Relaxed structures: Sr2H2ClBr

Shear strain was applied to Sr2H2ClBr between [110] and [001]. The strain is the decrease of the right angle between them, in hundredths of a radian. Only the atoms relaxed in the strained cells.

Sr2H2ClBr (P4mm), +2.25% shear strain between [110] and [001], relaxed in PBEsol (GPAW):
{"group": "Cm", "cell": {"a": 5.813, "b": 5.812, "c": 7.056, "beta": 91.29}, "sites": [["Br", "2a", 0.0035, 0, 0.3535], ["Cl", "2a", 0.4984, 0, 0.6587], ["H", "4b", 0.2496, 0.2499, 0.9984], ["Sr", "2a", 0.0024, 0.5, 0.1894], ["Sr", "2a", 0.4965, 0.5, 0.8015]]}

Sr2H2ClBr (P4mm), +4.5% shear strain between [110] and [001], relaxed in PBEsol (GPAW):
{"group": "Cm", "cell": {"a": 5.814, "b": 5.812, "c": 7.058, "beta": 92.58}, "sites": [["Br", "2a", 0.0069, 0, 0.3535], ["Cl", "2a", 0.4967, 0, 0.6589], ["H", "4b", 0.2492, 0.2499, 0.9984], ["Sr", "2a", 0.0048, 0.5, 0.1893], ["Sr", "2a", 0.4932, 0.5, 0.8015]]}

Sr2H2ClBr (P4mm), +6.75% shear strain between [110] and [001], relaxed in PBEsol (GPAW):
{"group": "Cm", "cell": {"a": 5.816, "b": 5.812, "c": 7.06, "beta": 93.87}, "sites": [["Br", "2a", 0.0102, 0, 0.3534], ["Cl", "2a", 0.4951, 0, 0.6591], ["H", "4b", 0.2489, 0.2498, 0.9984], ["Sr", "2a", 0.007, 0.5, 0.1892], ["Sr", "2a", 0.4899, 0.5, 0.8015]]}
